Trigonal HgCdC2O6 from first principles

HgCdC2O6 was modelled from HgZnC2O6 (R-3; itself made from MgCdC2O6 by substitution) by replacing Zn by Cd.

VASP relaxed the cell in PBE, with PBE PAW potentials (C, O, Cd, Hg), a 520 eV cutoff, Gaussian smearing of 0.1 eV. That geometry also served for the hybrid HSE06@PBE (GPAW) and r2SCAN+D4 (VASP). A copy was also relaxed with the machine-learned potential MACE-MPA-0.

Computing times, on virtual CPUs of a shared server
Method | k-points | One run
PBE (VASP) | 8×8×8 | not given
r2SCAN+D4 (VASP) | 8×8×8 | not given
HSE06@PBE (GPAW) | 4×4×4 | 6.8 min on 4 CPUs
MACE-MPA-0 | n/a | under 1 s on 1 CPU
One run is the wall time to compute the 10-atom cell from scratch, at fixed geometry with those k-points, plus any analysis of its bands, orbitals and charges, which differs between methods.

Spin-orbit coupling is left out of the properties listed below, though the crystal holds Hg. The formation energy's elemental references include diamond-cubic C.

Trigonal, R-3 (No. 148, hexagonal axes), with a = 5.067 Å, c = 16.887 Å
C 6c (0, 0, 0.2484)
O 18f (0.4156, 0.0717, 0.0849)
Cd 3b (0, 0, 1/2)
Hg 3a (0, 0, 0)

Cd has 6 O at 2.33 Å; Hg has 6 O at 2.42 Å; C has 3 O at 1.30 Å.

Property | Method and value
Band gap (eV) | PBE gives 1.45, HSE06@PBE gives 3.16, r2SCAN+D4 gives 1.88
Formation energy (eV/atom) | PBE gives −1.166, MACE-MPA-0 gives −1.314
Volume per atom (Å³) | PBE gives 12.52, MACE-MPA-0 gives 12.46
Bulk modulus (GPa) | MACE-MPA-0 gives 80
Harmonic-mean electron mass (m_e) | PBE gives 0.595
Harmonic-mean hole mass (m_e) | PBE gives 1.73

In PBE the gap is indirect; the valence edge is mainly O p; the conduction edge is mainly Hg s and O s.

At 0 K, MACE-MPA-0 finds no imaginary vibration in a supercell of 80 atoms.